Relaxed structures: MgGaAlSeSTe2

Biaxial strain was applied to MgGaAlSeSTe2 in the (010) plane. Positive strain is tensile. Indices refer to the conventional cell of the ordered crystal (P1). The atoms and the rest of the lattice relaxed, so that the only stress is the imposed one.

MgGaAlSeSTe2 (P1), +0.5% biaxial strain in the (010) plane, relaxed in r2SCAN (doubtful: two programs disagree under PBEsol):
7
Lattice="2.4723 -5.4124 0.0049 2.3909 1.2091 5.3338 -6.884 0.0004 0.0208" pbc="T T T"
Mg 0.013 -0.035 0.048
Se -3.367 -3.126 0.622
Al -1.09 -3.599 1.252
S 0.06 -1.727 1.854
Ga 2.27 -2.129 2.457
Te -3.268 0.013 3.139
Te 2.249 -3.727 4.534

MgGaAlSeSTe2 (P1), +0.5% biaxial strain in the (010) plane, relaxed in PBEsol (doubtful: two programs disagree under PBEsol):
7
Lattice="2.4462 -5.3699 0.0034 2.3719 1.2038 5.2778 -6.8121 0 0.013" pbc="T T T"
Mg 0.019 -0.034 0.051
Se -3.336 -3.065 0.555
Al -1.079 -3.571 1.236
S 0.032 -1.688 1.883
Ga 2.247 -2.108 2.426
Te -3.177 -0.003 3.112
Te 2.209 -3.737 4.472

MgGaAlSeSTe2 (P1), +1% biaxial strain in the (010) plane, relaxed in r2SCAN (doubtful: two programs disagree under PBEsol):
7
Lattice="2.4846 -5.4394 0.0075 2.3928 1.208 5.3035 -6.9182 0.0004 0.034" pbc="T T T"
Mg 0.007 -0.034 0.056
Se -3.381 -3.147 0.626
Al -1.1 -3.618 1.254
S 0.062 -1.745 1.847
Ga 2.28 -2.14 2.44
Te -3.298 0.011 3.134
Te 2.255 -3.746 4.511

MgGaAlSeSTe2 (P1), +1% biaxial strain in the (010) plane, relaxed in PBEsol (doubtful: two programs disagree under PBEsol):
7
Lattice="2.4583 -5.3966 0.0064 2.3728 1.2019 5.2462 -6.846 0 0.0272" pbc="T T T"
Mg 0.012 -0.032 0.059
Se -3.351 -3.086 0.56
Al -1.089 -3.59 1.239
S 0.034 -1.707 1.875
Ga 2.256 -2.12 2.409
Te -3.206 -0.006 3.108
Te 2.214 -3.756 4.448

MgGaAlSeSTe2 (P1), +1.5% biaxial strain in the (010) plane, relaxed in r2SCAN (doubtful: two programs disagree under PBEsol):
7
Lattice="2.4969 -5.4663 0.01 2.3943 1.2069 5.2733 -6.9525 0.0004 0.0478" pbc="T T T"
Mg 0.001 -0.032 0.064
Se -3.396 -3.168 0.63
Al -1.109 -3.636 1.257
S 0.064 -1.764 1.84
Ga 2.29 -2.152 2.423
Te -3.328 0.009 3.129
Te 2.26 -3.765 4.489

MgGaAlSeSTe2 (P1), +1.5% biaxial strain in the (010) plane, relaxed in PBEsol (doubtful: two programs disagree under PBEsol):
7
Lattice="2.4705 -5.4233 0.0093 2.373 1.1999 5.2146 -6.8799 0 0.0424" pbc="T T T"
Mg 0.006 -0.031 0.067
Se -3.366 -3.108 0.566
Al -1.099 -3.608 1.243
S 0.036 -1.726 1.868
Ga 2.266 -2.132 2.391
Te -3.237 -0.008 3.104
Te 2.218 -3.776 4.425

MgGaAlSeSTe2 (P1), +1.5% biaxial strain in the (010) plane, other dimensions held, relaxed in r2SCAN (doubtful: two programs disagree under PBEsol):
7
Lattice="2.4969 -5.4663 0.0023 2.4246 1.2282 5.3642 -6.9525 0.0004 0.0083" pbc="T T T"
Mg 0.006 -0.029 0.051
Se -3.39 -3.17 0.636
Al -1.097 -3.632 1.252
S 0.08 -1.761 1.837
Ga 2.299 -2.144 2.468
Te -3.318 0.021 3.142
Te 2.281 -3.739 4.558

MgGaAlSeSTe2 (P1), +1.5% biaxial strain in the (010) plane, other dimensions held, relaxed in PBEsol (doubtful: two programs disagree under PBEsol):
7
Lattice="2.4705 -5.4233 0.0003 2.4059 1.2237 5.3094 -6.8799 0 -0.0002" pbc="T T T"
Mg 0.01 -0.026 0.052
Se -3.358 -3.109 0.571
Al -1.085 -3.605 1.236
S 0.054 -1.722 1.863
Ga 2.276 -2.122 2.438
Te -3.225 0.005 3.117
Te 2.239 -3.749 4.496
